Relaxed structures: ZrMoN2

The amount of W in ZrMoN2 was varied, by putting it in place of one Mo atom in cells of 48, 32 and 16 atoms. In each cell the atoms and the lattice relaxed.

W substituting for Mo in ZrMoN2 (P-6m2), 8.33% W, relaxed in r2SCAN (our DFT code):
{"group": "R32", "cell": {"a": 12.612, "c": 13.392}, "sites": [["Mo", "6c", 0, 0, 0.1682], ["Mo", "9e", 0, 0.5002, 0.5], ["Mo", "18f", 0.0003, 0.5011, 0.1668], ["N", "3a", 0, 0, 0], ["N", "6c", 0, 0, 0.3364], ["N", "9d", 0, 0.4997, 0], ["N", "9e", 0, 0.3334, 0.5], ["N", "9e", 0, 0.8378, 0.5], ["N", "18f", 0.0002, 0.5, 0.6664], ["N", "18f", 0.0004, 0.8331, 0.8335], ["W", "3b", 0, 0, 0.5], ["Zr", "9d", 0, 0.3334, 0], ["Zr", "9d", 0, 0.8334, 0], ["Zr", "18f", 0, 0.8324, 0.6676]]}

W substituting for Mo in ZrMoN2 (P-6m2), 8.33% W, relaxed in PBEsol (our DFT code):
{"group": "R32", "cell": {"a": 12.556, "c": 13.229}, "sites": [["Mo", "6c", 0, 0, 0.168], ["Mo", "9e", 0, 0.5, 0.5], ["Mo", "18f", 0.0003, 0.5003, 0.1668], ["N", "3a", 0, 0, 0], ["N", "6c", 0, 0, 0.3357], ["N", "9d", 0, 0.5, 0], ["N", "9e", 0, 0.3337, 0.5], ["N", "9e", 0, 0.8365, 0.5], ["N", "18f", 0.0002, 0.833, 0.8335], ["N", "18f", 0.0002, 0.5001, 0.6665], ["W", "3b", 0, 0, 0.5], ["Zr", "9d", 0, 0.3335, 0], ["Zr", "9d", 0, 0.8335, 0], ["Zr", "18f", 0.0001, 0.8327, 0.6673]]}

W substituting for Mo in ZrMoN2 (P-6m2), 12.5% W, relaxed in r2SCAN (our DFT code):
{"group": "P-6m2", "cell": {"a": 7.295, "c": 8.902}, "sites": [["Mo", "1b", 0, 0, 0.5], ["Mo", "3j", 0.5058, 0.0116, 0], ["Mo", "3k", 0.01, 0.505, 0.5], ["N", "1c", "1/3", "2/3", 0], ["N", "1d", "1/3", "2/3", 0.5], ["N", "2g", 0, 0, 0.2463], ["N", "3j", 0.3222, 0.1611, 0], ["N", "3k", 0.3397, 0.1698, 0.5], ["N", "6n", 0.0002, 0.5001, 0.2503], ["W", "1a", 0, 0, 0], ["Zr", "2h", "1/3", "2/3", 0.244], ["Zr", "6n", 0.3346, 0.1673, 0.2526]]}

W substituting for Mo in ZrMoN2 (P-6m2), 12.5% W, relaxed in PBEsol (our DFT code):
{"group": "P-6m2", "cell": {"a": 7.262, "c": 8.791}, "sites": [["Mo", "1b", 0, 0, 0.5], ["Mo", "3j", 0.5009, 0.0018, 0], ["Mo", "3k", 0.0014, 0.5007, 0.5], ["N", "1c", "1/3", "2/3", 0], ["N", "1d", "1/3", "2/3", 0.5], ["N", "2g", 0, 0, 0.2471], ["N", "3j", 0.3266, 0.1633, 0], ["N", "3k", 0.3353, 0.1677, 0.5], ["N", "6n", 0.0001, 0.5, 0.2502], ["W", "1a", 0, 0, 0], ["Zr", "2h", "1/3", "2/3", 0.249], ["Zr", "6n", 0.3345, 0.1673, 0.251]]}

W substituting for Mo in ZrMoN2 (P-6m2), 25% W, relaxed in r2SCAN (our DFT code):
16
Lattice="-1.8299 -3.1694 -4.4534 1.8299 3.1694 -4.4534 7.28 0.0228 0" pbc="T T T"
N 1.852 -0.966 -6.936
N 5.406 -1.008 -6.936
W 1.785 1.082 -6.936
Mo 5.51 1.139 -6.936
Zr 5.451 -1.034 -4.762
N -0.002 -2.112 -4.672
N 3.638 -2.1 -4.709
Zr 1.823 -1.052 -4.709
N 1.828 1.058 -4.747
N 5.467 1.069 -4.709
Zr 3.653 2.117 -4.709
Zr 7.281 2.135 -4.657
N 1.762 -1.121 -2.483
N 5.499 -1.062 -2.483
Mo 1.861 1.039 -2.483
Mo 5.428 0.998 -2.483

W substituting for Mo in ZrMoN2 (P-6m2), 25% W, relaxed in PBEsol (our DFT code):
16
Lattice="-1.814 -3.142 -4.4044 1.814 3.142 -4.4044 7.2547 0.0008 0" pbc="T T T"
N 1.826 -1 -6.86
N 5.43 -1.04 -6.86
W 1.806 1.052 -6.86
Mo 5.451 1.065 -6.86
N 3.628 -2.094 -4.658
Zr 1.82 -1.051 -4.658
Zr 5.433 -1.042 -4.674
N 1.812 1.048 -4.684
N 5.442 1.048 -4.658
Zr 3.634 2.091 -4.658
N -0.002 -2.094 -4.631
Zr 7.247 2.1 -4.642
N 1.779 -1.081 -2.455
N 5.475 -1.066 -2.455
Mo 1.826 1.04 -2.455
Mo 5.431 1.031 -2.455

W substituting for Mo in ZrMoN2 (P-6m2), 25% W, relaxed in optB88-vdW (VASP):
16
Lattice="-1.8309 -3.1711 -4.4668 1.8309 3.1711 -4.4668 7.3151 0.0048 0" pbc="T T T"
N 1.846 -1.006 -6.957
N 5.468 -1.043 -6.957
W 1.813 1.067 -6.957
Mo 5.507 1.092 -6.957
N -0.002 -2.113 -4.698
N 3.657 -2.111 -4.724
Zr 1.833 -1.058 -4.724
Zr 5.479 -1.049 -4.749
N 1.829 1.058 -4.75
N 5.488 1.06 -4.724
Zr 3.664 2.113 -4.724
Zr 7.309 2.122 -4.698
N 1.794 -1.096 -2.49
N 5.517 -1.071 -2.49
Mo 1.85 1.046 -2.49
Mo 5.47 1.027 -2.49
